Relaxed structures: MgZnSe2

Hydrostatic pressure was applied to MgZnSe2. The atoms and the lattice relaxed at each pressure.

MgZnSe2 (P-4m2), relaxed in SOGGA (VASP):
{"group": "P-4m2", "cell": {"a": 4.066, "c": 5.816}, "sites": [["Mg", "1a", 0, 0, 0], ["Se", "2g", 0, 0.5, 0.2649], ["Zn", "1c", 0.5, 0.5, 0.5]]}

MgZnSe2 (P-4m2), relaxed in PBEsol+D3(BJ) (GPAW):
{"group": "P-4m2", "cell": {"a": 4.034, "c": 5.77}, "sites": [["Mg", "1a", 0, 0, 0], ["Se", "2g", 0, 0.5, 0.2642], ["Zn", "1c", 0.5, 0.5, 0.5]]}

MgZnSe2 (P-4m2), relaxed in LAK (VASP):
{"group": "P-4m2", "cell": {"a": 4.145, "c": 5.855}, "sites": [["Mg", "1a", 0, 0, 0], ["Se", "2g", 0, 0.5, 0.2592], ["Zn", "1c", 0.5, 0.5, 0.5]]}

MgZnSe2 (P-4m2), relaxed in HSE06 (VASP):
{"group": "P-4m2", "cell": {"a": 4.109, "c": 5.844}, "sites": [["Mg", "1a", 0, 0, 0], ["Se", "2g", 0, 0.5, 0.2611], ["Zn", "1c", 0.5, 0.5, 0.5]]}

MgZnSe2 (P-4m2), relaxed in HSE03 (VASP):
{"group": "P-4m2", "cell": {"a": 4.113, "c": 5.848}, "sites": [["Mg", "1a", 0, 0, 0], ["Se", "2g", 0, 0.5, 0.261], ["Zn", "1c", 0.5, 0.5, 0.5]]}

MgZnSe2 (P-4m2), relaxed in LDA (SIESTA):
{"group": "P-4m2", "cell": {"a": 4.08, "c": 5.776}, "sites": [["Mg", "1a", 0, 0, 0], ["Se", "2g", 0, 0.5, 0.2634], ["Zn", "1c", 0.5, 0.5, 0.5]]}

MgZnSe2 (P-4m2), at 2 GPa, relaxed in r2SCAN (VASP):
{"group": "P-4m2", "cell": {"a": 4.05, "c": 5.769}, "sites": [["Mg", "1a", 0, 0, 0], ["Se", "2g", 0, 0.5, 0.2619], ["Zn", "1c", 0.5, 0.5, 0.5]]}

MgZnSe2 (P-4m2), at 2 GPa, relaxed in PBEsol (VASP):
{"group": "P-4m2", "cell": {"a": 4.033, "c": 5.766}, "sites": [["Mg", "1a", 0, 0, 0], ["Se", "2g", 0, 0.5, 0.2639], ["Zn", "1c", 0.5, 0.5, 0.5]]}

MgZnSe2 (P-4m2), at 2 GPa, relaxed in SOGGA (VASP):
{"group": "P-4m2", "cell": {"a": 4.02, "c": 5.757}, "sites": [["Mg", "1a", 0, 0, 0], ["Se", "2g", 0, 0.5, 0.2646], ["Zn", "1c", 0.5, 0.5, 0.5]]}

MgZnSe2 (P-4m2), at 2 GPa, relaxed in PBEsol+D3(BJ) (GPAW):
{"group": "P-4m2", "cell": {"a": 3.99, "c": 5.716}, "sites": [["Mg", "1a", 0, 0, 0], ["Se", "2g", 0, 0.5, 0.2639], ["Zn", "1c", 0.5, 0.5, 0.5]]}

MgZnSe2 (P-4m2), at 2 GPa, relaxed in HSE06 (VASP):
{"group": "P-4m2", "cell": {"a": 4.062, "c": 5.781}, "sites": [["Mg", "1a", 0, 0, 0], ["Se", "2g", 0, 0.5, 0.2609], ["Zn", "1c", 0.5, 0.5, 0.5]]}

MgZnSe2 (P-4m2), at 2 GPa, relaxed in HSE03 (VASP):
{"group": "P-4m2", "cell": {"a": 4.066, "c": 5.784}, "sites": [["Mg", "1a", 0, 0, 0], ["Se", "2g", 0, 0.5, 0.2608], ["Zn", "1c", 0.5, 0.5, 0.5]]}

MgZnSe2 (P-4m2), at 2 GPa, relaxed in LDA (SIESTA):
{"group": "P-4m2", "cell": {"a": 4.035, "c": 5.721}, "sites": [["Mg", "1a", 0, 0, 0], ["Se", "2g", 0, 0.5, 0.2629], ["Zn", "1c", 0.5, 0.5, 0.5]]}

MgZnSe2 (P-4m2), at 4 GPa, relaxed in r2SCAN (VASP):
{"group": "P-4m2", "cell": {"a": 4.011, "c": 5.718}, "sites": [["Mg", "1a", 0, 0, 0], ["Se", "2g", 0, 0.5, 0.2618], ["Zn", "1c", 0.5, 0.5, 0.5]]}

MgZnSe2 (P-4m2), at 4 GPa, relaxed in PBEsol (VASP):
{"group": "P-4m2", "cell": {"a": 3.992, "c": 5.715}, "sites": [["Mg", "1a", 0, 0, 0], ["Se", "2g", 0, 0.5, 0.2636], ["Zn", "1c", 0.5, 0.5, 0.5]]}

MgZnSe2 (P-4m2), at 4 GPa, relaxed in SOGGA (VASP):
{"group": "P-4m2", "cell": {"a": 3.979, "c": 5.708}, "sites": [["Mg", "1a", 0, 0, 0], ["Se", "2g", 0, 0.5, 0.2643], ["Zn", "1c", 0.5, 0.5, 0.5]]}

MgZnSe2 (P-4m2), at 4 GPa, relaxed in PBEsol+D3(BJ) (GPAW):
{"group": "P-4m2", "cell": {"a": 3.951, "c": 5.672}, "sites": [["Mg", "1a", 0, 0, 0], ["Se", "2g", 0, 0.5, 0.2636], ["Zn", "1c", 0.5, 0.5, 0.5]]}

MgZnSe2 (P-4m2), at 4 GPa, relaxed in HSE06 (VASP):
{"group": "P-4m2", "cell": {"a": 4.023, "c": 5.728}, "sites": [["Mg", "1a", 0, 0, 0], ["Se", "2g", 0, 0.5, 0.2607], ["Zn", "1c", 0.5, 0.5, 0.5]]}

MgZnSe2 (P-4m2), at 4 GPa, relaxed in HSE03 (VASP):
{"group": "P-4m2", "cell": {"a": 4.025, "c": 5.729}, "sites": [["Mg", "1a", 0, 0, 0], ["Se", "2g", 0, 0.5, 0.2607], ["Zn", "1c", 0.5, 0.5, 0.5]]}

MgZnSe2 (P-4m2), at 4 GPa, relaxed in LDA (SIESTA):
{"group": "P-4m2", "cell": {"a": 3.996, "c": 5.674}, "sites": [["Mg", "1a", 0, 0, 0], ["Se", "2g", 0, 0.5, 0.2626], ["Zn", "1c", 0.5, 0.5, 0.5]]}

MgZnSe2 (P-4m2), at 6 GPa, relaxed in r2SCAN (VASP):
{"group": "P-4m2", "cell": {"a": 3.974, "c": 5.675}, "sites": [["Mg", "1a", 0, 0, 0], ["Se", "2g", 0, 0.5, 0.2616], ["Zn", "1c", 0.5, 0.5, 0.5]]}

MgZnSe2 (P-4m2), at 6 GPa, relaxed in PBEsol (VASP):
{"group": "P-4m2", "cell": {"a": 3.955, "c": 5.672}, "sites": [["Mg", "1a", 0, 0, 0], ["Se", "2g", 0, 0.5, 0.2633], ["Zn", "1c", 0.5, 0.5, 0.5]]}

MgZnSe2 (P-4m2), at 6 GPa, relaxed in SOGGA (VASP):
{"group": "P-4m2", "cell": {"a": 3.943, "c": 5.666}, "sites": [["Mg", "1a", 0, 0, 0], ["Se", "2g", 0, 0.5, 0.264], ["Zn", "1c", 0.5, 0.5, 0.5]]}

MgZnSe2 (P-4m2), at 6 GPa, relaxed in PBEsol+D3(BJ) (GPAW):
{"group": "P-4m2", "cell": {"a": 3.915, "c": 5.634}, "sites": [["Mg", "1a", 0, 0, 0], ["Se", "2g", 0, 0.5, 0.2633], ["Zn", "1c", 0.5, 0.5, 0.5]]}

MgZnSe2 (P-4m2), at 6 GPa, relaxed in LAK (VASP):
{"group": "P-4m2", "cell": {"a": 4.025, "c": 5.688}, "sites": [["Mg", "1a", 0, 0, 0], ["Se", "2g", 0, 0.5, 0.2587], ["Zn", "1c", 0.5, 0.5, 0.5]]}

MgZnSe2 (P-4m2), at 6 GPa, relaxed in HSE06 (VASP):
{"group": "P-4m2", "cell": {"a": 3.986, "c": 5.682}, "sites": [["Mg", "1a", 0, 0, 0], ["Se", "2g", 0, 0.5, 0.2606], ["Zn", "1c", 0.5, 0.5, 0.5]]}

MgZnSe2 (P-4m2), at 6 GPa, relaxed in HSE03 (VASP):
{"group": "P-4m2", "cell": {"a": 3.989, "c": 5.683}, "sites": [["Mg", "1a", 0, 0, 0], ["Se", "2g", 0, 0.5, 0.2605], ["Zn", "1c", 0.5, 0.5, 0.5]]}

MgZnSe2 (P-4m2), at 6 GPa, relaxed in LDA (SIESTA):
{"group": "P-4m2", "cell": {"a": 3.96, "c": 5.634}, "sites": [["Mg", "1a", 0, 0, 0], ["Se", "2g", 0, 0.5, 0.2621], ["Zn", "1c", 0.5, 0.5, 0.5]]}
